Relaxed structures: Ba3SrC8

Shear strain was applied to Ba3SrC8 between [100] and [010]. The strain is the decrease of the right angle between them, in hundredths of a radian. Indices refer to the conventional cell of the ordered crystal (C2). Only the atoms relaxed in the strained cells.

Ba3SrC8 (C2), relaxed in HSE06:
{"group": "C2", "cell": {"a": 15.476, "b": 4.631, "c": 7.525, "beta": 96.92}, "sites": [["Ba", "2b", 0, 0.8276, 0.5], ["Ba", "4c", 0.2474, 0.9372, 0.2446], ["C", "4c", 0.094, 0.296, 0.3382], ["C", "4c", 0.0941, 0.7635, 0.8774], ["C", "4c", 0.1476, 0.9666, 0.8808], ["C", "4c", 0.1513, 0.4698, 0.4023], ["Sr", "2a", 0, 0.3061, 0]]}

Ba3SrC8 (C2), relaxed in PBEsol:
{"group": "C2", "cell": {"a": 15.24, "b": 4.568, "c": 7.47, "beta": 95.76}, "sites": [["Ba", "2a", 0, 0.5801, 0], ["Ba", "4c", 0.2478, 0.6862, 0.7445], ["C", "4c", 0.0921, 0.5126, 0.3677], ["C", "4c", 0.095, 0.0472, 0.8329], ["C", "4c", 0.148, 0.7164, 0.3896], ["C", "4c", 0.1513, 0.2216, 0.908], ["Sr", "2b", 0, 0.0519, 0.5]]}

Ba3SrC8 (C2), +1.8% shear strain between [100] and [010], relaxed in HSE06:
12
Lattice="0.0418 4.619 -0.0003 -0.8175 -0.0068 7.4889 7.7689 2.3788 -0.0567" pbc="T T T"
C 4.413 5.301 -0.027
Ba 1.832 3.776 0.868
C 7.114 3.167 1.573
C 0.198 1.596 2.055
Ba 5.543 5.608 2.772
C 3.121 3.913 3.474
C 3.935 3.149 4.036
Ba 1.478 1.445 4.693
C -0.23 3.876 5.645
C 6.704 5.323 5.584
Sr 5.135 3.19 6.525
C 2.717 1.603 7.392

Ba3SrC8 (C2), +1.8% shear strain between [100] and [010], relaxed in PBEsol:
12
Lattice="0.0411 4.5679 0 -0.7501 -0.0067 7.4318 7.6413 2.3525 -0.0005" pbc="T T T"
C 4.352 5.235 0.076
Ba 1.819 3.729 0.873
C 7.028 3.13 1.578
C 0.211 1.592 2.075
Ba 5.475 5.555 2.797
C 3.103 3.886 3.442
C 3.878 3.111 4.063
Ba 1.481 1.426 4.671
C 6.609 5.256 5.54
C -0.189 3.835 5.658
Sr 5.091 3.139 6.518
C 2.736 1.59 7.296

Ba3SrC8 (C2), +1.8% shear strain between [100] and [010], relaxed in r2SCAN:
12
Lattice="0.0418 4.644 -0.0004 -0.8376 -0.0069 7.4792 7.7619 2.3917 -0.0782" pbc="T T T"
Ba 1.834 3.802 0.86
C 7.105 3.176 1.563
C 0.196 1.615 2.032
Ba 5.53 5.633 2.753
C 3.106 3.948 3.477
C 3.916 3.153 4.009
Ba 1.46 1.457 4.682
C -0.26 3.902 5.631
C 6.681 5.345 5.567
Sr 5.111 3.2 6.502
C 2.712 1.622 7.378
C 3.568 5.314 7.43

Ba3SrC8 (C2), +3.6% shear strain between [100] and [010], relaxed in HSE06:
12
Lattice="0.0836 4.619 -0.0006 -0.8175 -0.0136 7.4889 7.7898 2.4482 -0.0569" pbc="T T T"
C 4.466 5.341 -0.006
Ba 1.868 3.798 0.852
C 7.137 3.228 1.61
C 0.214 1.605 2.027
Ba 5.583 5.663 2.78
C 3.164 3.927 3.442
C 3.952 3.196 4.078
Ba 1.492 1.445 4.678
C -0.198 3.868 5.628
C 6.756 5.384 5.593
Sr 5.174 3.238 6.541
C 2.728 1.63 7.365

Ba3SrC8 (C2), +3.6% shear strain between [100] and [010], relaxed in PBEsol:
12
Lattice="0.0822 4.5679 0 -0.7501 -0.0135 7.4318 7.6618 2.4211 -0.0005" pbc="T T T"
C 4.395 5.273 0.103
Ba 1.857 3.748 0.859
C 7.051 3.191 1.608
C 0.231 1.598 2.049
Ba 5.516 5.608 2.807
C 3.149 3.904 3.414
C 3.895 3.153 4.097
Ba 1.496 1.428 4.656
C -0.157 3.826 5.636
C 6.656 5.317 5.558
Sr 5.122 3.187 6.534
C 2.754 1.62 7.265

Ba3SrC8 (C2), +3.6% shear strain between [100] and [010], relaxed in r2SCAN:
12
Lattice="0.0835 4.644 -0.0008 -0.8376 -0.0137 7.4792 7.7828 2.4614 -0.0784" pbc="T T T"
C 4.457 5.358 -0.03
Ba 1.869 3.824 0.843
C 7.128 3.24 1.599
C 0.211 1.623 2.005
Ba 5.568 5.689 2.761
C 3.152 3.965 3.441
C 3.931 3.198 4.052
Ba 1.476 1.457 4.667
C -0.227 3.891 5.61
C 6.733 5.406 5.578
Sr 5.149 3.247 6.519
C 2.726 1.652 7.353

Ba3SrC8 (C2), +5.4% shear strain between [100] and [010], relaxed in HSE06:
12
Lattice="0.1254 4.619 -0.0009 -0.8175 -0.0205 7.4889 7.8107 2.5175 -0.057" pbc="T T T"
C 4.51 5.372 0.011
Ba 1.903 3.817 0.841
C 7.162 3.293 1.639
C 0.229 1.611 2.008
Ba 5.622 5.721 2.784
C 3.211 3.941 3.409
C 3.966 3.243 4.117
Ba 1.507 1.444 4.669
C -0.164 3.858 5.615
C 6.807 5.447 5.597
Sr 5.211 3.286 6.553
C 2.746 1.662 7.343

Ba3SrC8 (C2), +5.4% shear strain between [100] and [010], relaxed in PBEsol:
12
Lattice="0.1234 4.5679 0 -0.7501 -0.0202 7.4318 7.6824 2.4897 -0.0005" pbc="T T T"
C 4.431 5.31 0.137
Ba 1.895 3.761 0.845
C 7.076 3.252 1.635
C 0.25 1.602 2.025
Ba 5.558 5.662 2.817
C 3.192 3.919 3.387
C 3.914 3.2 4.129
Ba 1.51 1.43 4.642
C -0.126 3.819 5.619
C 6.703 5.379 5.575
Sr 5.151 3.24 6.549
C 2.779 1.652 7.229

Ba3SrC8 (C2), +5.4% shear strain between [100] and [010], relaxed in r2SCAN:
12
Lattice="0.1253 4.644 -0.0013 -0.8376 -0.0206 7.4792 7.8037 2.5311 -0.0787" pbc="T T T"
C 4.506 5.395 -0.011
Ba 1.903 3.844 0.83
C 7.154 3.308 1.627
C 0.225 1.629 1.989
Ba 5.608 5.751 2.766
C 3.205 3.984 3.403
C 3.94 3.243 4.095
Ba 1.493 1.454 4.657
C -0.193 3.878 5.595
C 6.784 5.467 5.582
Sr 5.186 3.295 6.532
C 2.738 1.68 7.332
